Relaxed structures: InN

Biaxial strain was applied to InN in the (001) plane. Positive strain is tensile. The atoms and the rest of the lattice relaxed, so that the only stress is the imposed one.

InN (F-43m), relaxed in vdW-DF3-opt1 (Quantum ESPRESSO):
{"group": "F-43m", "cell": {"a": 4.995}, "sites": [["In", "4a", 0, 0, 0], ["N", "4c", 0.25, 0.25, 0.25]]}

InN (F-43m), -2.4% biaxial strain in the (001) plane, relaxed in r2SCAN (VASP):
{"group": "I-4m2", "cell": {"a": 3.454, "c": 5.159}, "sites": [["In", "2a", 0, 0, 0], ["N", "2d", 0, 0.5, 0.75]]}

InN (F-43m), -2.4% biaxial strain in the (001) plane, relaxed in PBEsol (VASP):
{"group": "I-4m2", "cell": {"a": 3.443, "c": 5.144}, "sites": [["In", "2a", 0, 0, 0], ["N", "2d", 0, 0.5, 0.75]]}

InN (F-43m), -2.4% biaxial strain in the (001) plane, relaxed in vdW-DF3-opt1 (Quantum ESPRESSO):
{"group": "I-4m2", "cell": {"a": 3.447, "c": 5.15}, "sites": [["In", "2a", 0, 0, 0], ["N", "2d", 0, 0.5, 0.75]]}

InN (F-43m), -2.4% biaxial strain in the (001) plane, relaxed in LDA (GPAW):
{"group": "I-4m2", "cell": {"a": 3.403, "c": 5.086}, "sites": [["In", "2a", 0, 0, 0], ["N", "2d", 0, 0.5, 0.75]]}

InN (F-43m), -1.2% biaxial strain in the (001) plane, relaxed in r2SCAN (VASP):
{"group": "I-4m2", "cell": {"a": 3.496, "c": 5.084}, "sites": [["In", "2a", 0, 0, 0], ["N", "2d", 0, 0.5, 0.75]]}

InN (F-43m), -1.2% biaxial strain in the (001) plane, relaxed in PBEsol (VASP):
{"group": "I-4m2", "cell": {"a": 3.485, "c": 5.068}, "sites": [["In", "2a", 0, 0, 0], ["N", "2d", 0, 0.5, 0.75]]}

InN (F-43m), -1.2% biaxial strain in the (001) plane, relaxed in vdW-DF3-opt1 (Quantum ESPRESSO):
{"group": "I-4m2", "cell": {"a": 3.489, "c": 5.074}, "sites": [["In", "2a", 0, 0, 0], ["N", "2d", 0, 0.5, 0.75]]}

InN (F-43m), -1.2% biaxial strain in the (001) plane, relaxed in LDA (GPAW):
{"group": "I-4m2", "cell": {"a": 3.445, "c": 5.01}, "sites": [["In", "2a", 0, 0, 0], ["N", "2d", 0, 0.5, 0.75]]}

InN (F-43m), +1.2% biaxial strain in the (001) plane, relaxed in r2SCAN (VASP):
{"group": "I-4m2", "cell": {"a": 3.581, "c": 4.921}, "sites": [["In", "2a", 0, 0, 0], ["N", "2c", 0, 0.5, 0.25]]}

InN (F-43m), +1.2% biaxial strain in the (001) plane, relaxed in PBEsol (VASP):
{"group": "I-4m2", "cell": {"a": 3.57, "c": 4.906}, "sites": [["In", "2a", 0, 0, 0], ["N", "2d", 0, 0.5, 0.75]]}

InN (F-43m), +1.2% biaxial strain in the (001) plane, relaxed in vdW-DF3-opt1 (Quantum ESPRESSO):
{"group": "I-4m2", "cell": {"a": 3.574, "c": 4.912}, "sites": [["In", "2a", 0, 0, 0], ["N", "2d", 0, 0.5, 0.75]]}

InN (F-43m), +1.2% biaxial strain in the (001) plane, relaxed in LDA (GPAW):
{"group": "I-4m2", "cell": {"a": 3.528, "c": 4.847}, "sites": [["In", "2a", 0, 0, 0], ["N", "2d", 0, 0.5, 0.75]]}

InN (F-43m), +2.4% biaxial strain in the (001) plane, relaxed in r2SCAN (VASP):
{"group": "I-4m2", "cell": {"a": 3.623, "c": 4.835}, "sites": [["In", "2a", 0, 0, 0], ["N", "2d", 0, 0.5, 0.75]]}

InN (F-43m), +2.4% biaxial strain in the (001) plane, relaxed in PBEsol (VASP):
{"group": "I-4m2", "cell": {"a": 3.612, "c": 4.82}, "sites": [["In", "2a", 0, 0, 0], ["N", "2d", 0, 0.5, 0.75]]}

InN (F-43m), +2.4% biaxial strain in the (001) plane, relaxed in vdW-DF3-opt1 (Quantum ESPRESSO):
{"group": "I-4m2", "cell": {"a": 3.616, "c": 4.826}, "sites": [["In", "2a", 0, 0, 0], ["N", "2d", 0, 0.5, 0.75]]}

InN (F-43m), +2.4% biaxial strain in the (001) plane, relaxed in LDA (GPAW):
{"group": "I-4m2", "cell": {"a": 3.57, "c": 4.761}, "sites": [["In", "2a", 0, 0, 0], ["N", "2d", 0, 0.5, 0.75]]}

InN (F-43m), +2.4% biaxial strain in the (001) plane, other dimensions held, relaxed in r2SCAN (VASP):
{"group": "I-4m2", "cell": {"a": 3.623, "c": 5.004}, "sites": [["In", "2a", 0, 0, 0], ["N", "2d", 0, 0.5, 0.75]]}

InN (F-43m), +2.4% biaxial strain in the (001) plane, other dimensions held, relaxed in PBEsol (VASP):
{"group": "I-4m2", "cell": {"a": 3.612, "c": 4.989}, "sites": [["In", "2a", 0, 0, 0], ["N", "2d", 0, 0.5, 0.75]]}

InN (F-43m), +2.4% biaxial strain in the (001) plane, other dimensions held, relaxed in vdW-DF3-opt1 (Quantum ESPRESSO):
{"group": "I-4m2", "cell": {"a": 3.616, "c": 4.995}, "sites": [["In", "2a", 0, 0, 0], ["N", "2d", 0, 0.5, 0.75]]}

InN (F-43m), +2.4% biaxial strain in the (001) plane, other dimensions held, relaxed in LDA (GPAW):
{"group": "I-4m2", "cell": {"a": 3.57, "c": 4.931}, "sites": [["In", "2a", 0, 0, 0], ["N", "2d", 0, 0.5, 0.75]]}
